Relaxed structures: SrNi2Ga2

In SrNi2Ga2, one Ni atom in 12 (5-fold site) was replaced by Co or Pd. All runs used one cell of 30 atoms, in which the atoms and the lattice relaxed.

SrNi2Ga2 (Cmme), relaxed in r2SCAN (our DFT code):
{"group": "Cmme", "cell": {"a": 5.997, "b": 6.031, "c": 9.731}, "sites": [["Ga", "4b", 0.25, 0, 0.5], ["Ga", "4g", 0, 0.25, 0.1161], ["Ni", "4a", 0.25, 0, 0], ["Ni", "4g", 0, 0.25, 0.3736], ["Sr", "4g", 0, 0.25, 0.7567]]}

SrNi2Ga2 (Cmme), relaxed in PBEsol (our DFT code):
{"group": "Cmme", "cell": {"a": 5.957, "b": 5.991, "c": 9.646}, "sites": [["Ga", "4b", 0.25, 0, 0.5], ["Ga", "4g", 0, 0.25, 0.1175], ["Ni", "4a", 0.25, 0, 0], ["Ni", "4g", 0, 0.25, 0.3729], ["Sr", "4g", 0, 0.25, 0.7573]]}

SrNi2Ga2 (Cmme), relaxed in vdW-DF3-opt2 (Quantum ESPRESSO):
{"group": "Cmme", "cell": {"a": 5.998, "b": 6.031, "c": 9.672}, "sites": [["Ga", "4b", 0.25, 0, 0.5], ["Ga", "4g", 0, 0.25, 0.1175], ["Ni", "4a", 0.25, 0, 0], ["Ni", "4g", 0, 0.25, 0.3727], ["Sr", "4g", 0, 0.25, 0.7575]]}

SrNi2Ga2 (Cmme), relaxed in r2SCAN+rVV10 (our DFT code):
{"group": "Cmme", "cell": {"a": 5.973, "b": 6.005, "c": 9.681}, "sites": [["Ga", "4b", 0.25, 0, 0.5], ["Ga", "4g", 0, 0.25, 0.1167], ["Ni", "4a", 0.25, 0, 0], ["Ni", "4g", 0, 0.25, 0.3733], ["Sr", "4g", 0, 0.25, 0.7567]]}

SrNi2Ga2 (Cmme), relaxed in HSE06 (our DFT code):
{"group": "Cmme", "cell": {"a": 6.083, "b": 6.095, "c": 9.582}, "sites": [["Ga", "4b", 0.25, 0, 0.5], ["Ga", "4g", 0, 0.25, 0.115], ["Ni", "4a", 0.25, 0, 0], ["Ni", "4g", 0, 0.25, 0.376], ["Sr", "4g", 0, 0.25, 0.7579]]}

Co substituting for Ni (5-fold site) in SrNi2Ga2 (Cmme), 1 in 12, relaxed in r2SCAN (our DFT code):
{"group": "Cmm2", "cell": {"a": 5.993, "b": 18.041, "c": 9.747}, "sites": [["Co", "2a", 0, 0, 0.6271], ["Ga", "2a", 0, 0, 0.8799], ["Ga", "2b", 0, 0.5, 0.1154], ["Ga", "4c", 0.25, 0.25, 0.4999], ["Ga", "4e", 0, 0.1666, 0.1165], ["Ga", "4e", 0, 0.3333, 0.8844], ["Ga", "8f", 0.2461, 0.0825, 0.5014], ["Ni", "2b", 0, 0.5, 0.3736], ["Ni", "4c", 0.25, 0.25, 0.0006], ["Ni", "4e", 0, 0.1671, 0.373], ["Ni", "4e", 0, 0.334, 0.6259], ["Ni", "8f", 0.2489, 0.0832, 0.9995], ["Sr", "2a", 0, 0, 0.2414], ["Sr", "2b", 0, 0.5, 0.7562], ["Sr", "4e", 0, 0.1672, 0.7567], ["Sr", "4e", 0, 0.3339, 0.2443]]}

Co substituting for Ni (5-fold site) in SrNi2Ga2 (Cmme), 1 in 12, relaxed in PBEsol (our DFT code):
{"group": "Cmm2", "cell": {"a": 5.948, "b": 17.949, "c": 9.656}, "sites": [["Co", "2a", 0, 0, 0.6262], ["Ga", "2a", 0, 0, 0.8778], ["Ga", "2b", 0, 0.5, 0.1173], ["Ga", "4c", 0.25, 0.25, 0.4999], ["Ga", "4e", 0, 0.1665, 0.1178], ["Ga", "4e", 0, 0.3335, 0.8833], ["Ga", "8f", 0.2472, 0.0828, 0.5013], ["Ni", "2b", 0, 0.5, 0.3732], ["Ni", "4c", 0.25, 0.25, 0.0006], ["Ni", "4e", 0, 0.167, 0.3725], ["Ni", "4e", 0, 0.3337, 0.6271], ["Ni", "8f", 0.2485, 0.0828, 0.9995], ["Sr", "2a", 0, 0, 0.2416], ["Sr", "2b", 0, 0.5, 0.7566], ["Sr", "4e", 0, 0.1671, 0.7573], ["Sr", "4e", 0, 0.3337, 0.2433]]}

Co substituting for Ni (5-fold site) in SrNi2Ga2 (Cmme), 1 in 12, relaxed in vdW-DF3-opt2 (Quantum ESPRESSO):
{"group": "Cmm2", "cell": {"a": 5.993, "b": 18.062, "c": 9.679}, "sites": [["Co", "2a", 0, 0, 0.6254], ["Ga", "2a", 0, 0, 0.8765], ["Ga", "2b", 0, 0.5, 0.1173], ["Ga", "4c", 0.25, 0.25, 0.5], ["Ga", "4e", 0, 0.1665, 0.1179], ["Ga", "4e", 0, 0.3336, 0.8836], ["Ga", "8f", 0.2473, 0.0828, 0.5014], ["Ni", "2b", 0, 0.5, 0.3729], ["Ni", "4c", 0.25, 0.25, 0.0007], ["Ni", "4e", 0, 0.167, 0.3725], ["Ni", "4e", 0, 0.3336, 0.6274], ["Ni", "8f", 0.2479, 0.0826, 0.9995], ["Sr", "2a", 0, 0, 0.2416], ["Sr", "2b", 0, 0.5, 0.7568], ["Sr", "4e", 0, 0.1671, 0.7576], ["Sr", "4e", 0, 0.3338, 0.2432]]}

Co substituting for Ni (5-fold site) in SrNi2Ga2 (Cmme), 1 in 12, relaxed in r2SCAN+rVV10 (our DFT code):
{"group": "Cmm2", "cell": {"a": 5.965, "b": 17.979, "c": 9.699}, "sites": [["Co", "2a", 0, 0, 0.6275], ["Ga", "2a", 0, 0, 0.8797], ["Ga", "2b", 0, 0.5, 0.116], ["Ga", "4c", 0.25, 0.25, 0.4999], ["Ga", "4e", 0, 0.1666, 0.1171], ["Ga", "4e", 0, 0.3333, 0.8837], ["Ga", "8f", 0.2463, 0.0825, 0.5013], ["Ni", "2b", 0, 0.5, 0.3732], ["Ni", "4c", 0.25, 0.25, 0.0006], ["Ni", "4e", 0, 0.167, 0.3727], ["Ni", "4e", 0, 0.3339, 0.6263], ["Ni", "8f", 0.2491, 0.0832, 0.9995], ["Sr", "2a", 0, 0, 0.2415], ["Sr", "2b", 0, 0.5, 0.7562], ["Sr", "4e", 0, 0.1671, 0.7566], ["Sr", "4e", 0, 0.3339, 0.2442]]}

Co substituting for Ni (5-fold site) in SrNi2Ga2 (Cmme), 1 in 12, relaxed in HSE06 (our DFT code):
{"group": "Cmm2", "cell": {"a": 6.057, "b": 18.225, "c": 9.637}, "sites": [["Co", "2a", 0, 0, 0.6257], ["Ga", "2a", 0, 0, 0.8794], ["Ga", "2b", 0, 0.5, 0.1132], ["Ga", "4c", 0.25, 0.25, 0.4996], ["Ga", "4e", 0, 0.1668, 0.1153], ["Ga", "4e", 0, 0.3333, 0.8859], ["Ga", "8f", 0.2448, 0.082, 0.5026], ["Ni", "2b", 0, 0.5, 0.3753], ["Ni", "4c", 0.25, 0.25, 0.0008], ["Ni", "4e", 0, 0.167, 0.3747], ["Ni", "4e", 0, 0.3338, 0.6238], ["Ni", "8f", 0.2485, 0.0832, 0.9993], ["Sr", "2a", 0, 0, 0.2395], ["Sr", "2b", 0, 0.5, 0.757], ["Sr", "4e", 0, 0.167, 0.7576], ["Sr", "4e", 0, 0.3344, 0.2437]]}

Pd substituting for Ni (5-fold site) in SrNi2Ga2 (Cmme), 1 in 12, relaxed in r2SCAN (our DFT code):
{"group": "Cmm2", "cell": {"a": 6.024, "b": 18.128, "c": 9.78}, "sites": [["Ga", "2a", 0, 0, 0.8952], ["Ga", "2b", 0, 0.5, 0.1214], ["Ga", "4c", 0.25, 0.25, 0.4992], ["Ga", "4e", 0, 0.1656, 0.1135], ["Ga", "4e", 0, 0.3331, 0.8842], ["Ga", "8f", 0.237, 0.4111, 0.4949], ["Ni", "2b", 0, 0.5, 0.3762], ["Ni", "4c", 0.25, 0.25, 0.9991], ["Ni", "4e", 0, 0.167, 0.3717], ["Ni", "4e", 0, 0.3301, 0.6307], ["Ni", "8f", 0.2437, 0.4169, 0.0022], ["Pd", "2a", 0, 0, 0.6237], ["Sr", "2a", 0, 0, 0.2495], ["Sr", "2b", 0, 0.5, 0.7562], ["Sr", "4e", 0, 0.1657, 0.7578], ["Sr", "4e", 0, 0.3309, 0.2387]]}

Pd substituting for Ni (5-fold site) in SrNi2Ga2 (Cmme), 1 in 12, relaxed in PBEsol (our DFT code):
{"group": "Cmm2", "cell": {"a": 5.981, "b": 18.028, "c": 9.687}, "sites": [["Ga", "2a", 0, 0, 0.8947], ["Ga", "2b", 0, 0.5, 0.123], ["Ga", "4c", 0.25, 0.25, 0.499], ["Ga", "4e", 0, 0.1656, 0.1148], ["Ga", "4e", 0, 0.3328, 0.8824], ["Ga", "8f", 0.2393, 0.4118, 0.495], ["Ni", "2b", 0, 0.5, 0.3756], ["Ni", "4c", 0.25, 0.25, 0.9993], ["Ni", "4e", 0, 0.1672, 0.3706], ["Ni", "4e", 0, 0.3304, 0.6302], ["Ni", "8f", 0.2426, 0.4166, 0.0022], ["Pd", "2a", 0, 0, 0.6264], ["Sr", "2a", 0, 0, 0.2477], ["Sr", "2b", 0, 0.5, 0.7572], ["Sr", "4e", 0, 0.1659, 0.7584], ["Sr", "4e", 0, 0.3311, 0.2387]]}

Pd substituting for Ni (5-fold site) in SrNi2Ga2 (Cmme), 1 in 12, relaxed in vdW-DF3-opt2 (Quantum ESPRESSO):
{"group": "Cmm2", "cell": {"a": 6.023, "b": 18.13, "c": 9.724}, "sites": [["Ga", "2a", 0, 0, 0.8966], ["Ga", "2b", 0, 0.5, 0.1222], ["Ga", "4c", 0.25, 0.25, 0.4993], ["Ga", "4e", 0, 0.1658, 0.1153], ["Ga", "4e", 0, 0.3326, 0.8818], ["Ga", "8f", 0.2395, 0.4121, 0.4945], ["Ni", "2b", 0, 0.5, 0.3746], ["Ni", "4c", 0.25, 0.25, 0.9993], ["Ni", "4e", 0, 0.1672, 0.3705], ["Ni", "4e", 0, 0.3307, 0.63], ["Ni", "8f", 0.2423, 0.4161, 0.0022], ["Pd", "2a", 0, 0, 0.6281], ["Sr", "2a", 0, 0, 0.2472], ["Sr", "2b", 0, 0.5, 0.7576], ["Sr", "4e", 0, 0.1658, 0.7585], ["Sr", "4e", 0, 0.3312, 0.2386]]}

Pd substituting for Ni (5-fold site) in SrNi2Ga2 (Cmme), 1 in 12, relaxed in r2SCAN+rVV10 (our DFT code):
{"group": "Cmm2", "cell": {"a": 5.994, "b": 18.071, "c": 9.726}, "sites": [["Ga", "2a", 0, 0, 0.8945], ["Ga", "2b", 0, 0.5, 0.1223], ["Ga", "4c", 0.25, 0.25, 0.4991], ["Ga", "4e", 0, 0.1656, 0.1141], ["Ga", "4e", 0, 0.3331, 0.8837], ["Ga", "8f", 0.2372, 0.4111, 0.4949], ["Ni", "2b", 0, 0.5, 0.3761], ["Ni", "4c", 0.25, 0.25, 0.9991], ["Ni", "4e", 0, 0.167, 0.3712], ["Ni", "4e", 0, 0.33, 0.6309], ["Ni", "8f", 0.2436, 0.417, 0.0022], ["Pd", "2a", 0, 0, 0.6241], ["Sr", "2a", 0, 0, 0.2495], ["Sr", "2b", 0, 0.5, 0.7561], ["Sr", "4e", 0, 0.1657, 0.7578], ["Sr", "4e", 0, 0.3309, 0.2388]]}

Pd substituting for Ni (5-fold site) in SrNi2Ga2 (Cmme), 1 in 12, relaxed in HSE06 (our DFT code):
{"group": "Cmm2", "cell": {"a": 6.107, "b": 18.309, "c": 9.644}, "sites": [["Ga", "2a", 0, 0, 0.1202], ["Ga", "2b", 0, 0.5, 0.8972], ["Ga", "4c", 0.25, 0.25, 0.4988], ["Ga", "4e", 0, 0.1671, 0.8854], ["Ga", "4e", 0, 0.3344, 0.1123], ["Ga", "8f", 0.2366, 0.0889, 0.4947], ["Ni", "2a", 0, 0, 0.3782], ["Ni", "4c", 0.25, 0.25, 0.9988], ["Ni", "4e", 0, 0.1702, 0.6291], ["Ni", "4e", 0, 0.3332, 0.3737], ["Ni", "8f", 0.2438, 0.0832, 0.0024], ["Pd", "2b", 0, 0.5, 0.6217], ["Sr", "2a", 0, 0, 0.758], ["Sr", "2b", 0, 0.5, 0.2484], ["Sr", "4e", 0, 0.1695, 0.2372], ["Sr", "4e", 0, 0.3345, 0.7586]]}
